Computed properties of Mn5Ga3Al2 (C2/m)

The starting structure is that of MnGa (P4/mmm), with 2/5 of the Ga replaced by Al in one ordered arrangement.

Method
Structure relaxed by PBE in our DFT code. Also run on that structure: r2SCAN (our DFT code) and all-electron LDA (VWN) (FLEUR).

Computing times, on virtual CPUs of a shared Intel Xeon (Granite Rapids) server
Method | k-points | One run
PBE (our DFT code) | 9×9×4 | 2.9 min on 4 CPUs
LDA (VWN) (FLEUR) | 9×9×4 | not given
r2SCAN (our DFT code) | 9×9×4 | 3.1 min on 4 CPUs
One run is the wall time to compute the 10-atom cell from scratch, at fixed geometry with those k-points, plus any analysis of its bands, orbitals and charges, which differs between methods.

The density of states is a broadened average over interpolated bands, and can be 20% or more from the value at the Fermi level itself. The formation energy's elemental references include antiferromagnetic fcc Mn. The spins were started parallel.

Properties
Method | Formation energy (eV/atom) | Spin moment per atom (μB) | Volume per atom (Å³) | Density of states within 0.4 eV of E_F (states/eV per atom)
PBE | −0.196 | 1.22 | 13.32 | 0.55
r2SCAN | n/a | 1.37 | n/a | 0.49
LDA (VWN) | n/a | 1.19 | n/a | 0.61

It has no band gap in PBE, and the states at the Fermi level are mainly Mn d.

Structure
The crystal is monoclinic (C2/m). Its primitive cell in fractional coordinates:
a, b, c = 4.527, 4.527, 8.483 Å; α, β, γ = 92.35°, 92.35°, 50.12°
Al 0.5996 0.5996 0.801
Al 0.4004 0.4004 0.199
Mn 0.2999 0.2999 0.8998
Mn 0.7001 0.7001 0.1002
Mn 0.1003 0.1003 0.3002
Mn 0.5 0.5 0.5
Mn 0.8997 0.8997 0.6998
Ga 0 0 0
Ga 0.8008 0.8008 0.3977
Ga 0.1992 0.1992 0.6023